Crystal record: Ti2V6C4As3P (Cm)

This crystal was derived from TiV3C2P2 (P3m1) by replacing 75% of the P by As in an ordered pattern.

How was it computed?
Our DFT code relaxed the cell in r2SCAN, with our DFT code's soft PAW datasets, plane waves to 500 eV, Gaussian smearing of 0.1 eV. That geometry also served for the hybrid HSE06 (our DFT code).

Computing times, on virtual CPUs of a shared AMD EPYC server
Method | k-points | One run
r2SCAN (our DFT code) | 10×10×10 | 8.4 min on 8 CPUs
r2SCAN (VASP) | 10×10×10 | not given
HSE06 (our DFT code) | 10×10×10 | 5.3 min on 16 CPUs
One run is the wall time to compute the 16-atom cell from scratch, at fixed geometry with those k-points, plus any analysis of its bands, orbitals and charges, which differs between methods.

The formation energy's elemental references include diamond-cubic C and orthorhombic P. HSE06 tends to make a metal's bands too wide and its moments too large, so a GGA is often nearer to measurement. The density of states is a broadened average over interpolated bands, and can be 20% or more from the value at the Fermi level itself. A review of the runs doubts the density of states, as the average over energy may be far from the value at the Fermi level itself, and can even change the other way.

Where are the atoms?
data_Ti2V6C4As3P
_symmetry_space_group_name_H-M 'Cm'
_symmetry_Int_Tables_number 8
_cell_length_a 23.228
_cell_length_b 3.123
_cell_length_c 5.41
_cell_angle_alpha 90
_cell_angle_beta 103.46
_cell_angle_gamma 90
loop_
_atom_site_label
_atom_site_fract_x
_atom_site_fract_y
_atom_site_fract_z
C1 0.7018 0 0.3685
C2 0.2006 0 0.8674
C3 0.9492 0 0.6156
C4 0.4485 0 0.1154
As1 0.3248 0 0.3246
As2 0.825 0 0.8252
P1 0.0809 0 0.4129
As3 0.5803 0 0.9147
Ti1 0.9987 0 0.0021
Ti2 0.5 0 0.4965
V1 0.155 0 0.1623
V2 0.6538 0 0.6469
V3 0.2464 0 0.5812
V4 0.7458 0 0.0776
V5 0.4032 0 0.735
V6 0.903 0 0.2376

What does the calculation predict?
Property | r2SCAN | HSE06
Formation energy (eV/atom) | −0.798 | n/a
Volume per atom (Å³) | 11.93 | n/a
Density of states within 0.4 eV of E_F (states/eV per atom) | 0.41 | 0.29

It has no band gap in r2SCAN, and the states at the Fermi level are mainly V d. It has none in HSE06 either.

What is known of its stability?
At 0 K, the machine-learned potential PET-OMat-S finds no imaginary vibration in a supercell of 64 atoms. Its r2SCAN energy of mixing from TiV3C2P2 and TiV3C2As2 in the P3m1 structure is +6 meV/atom.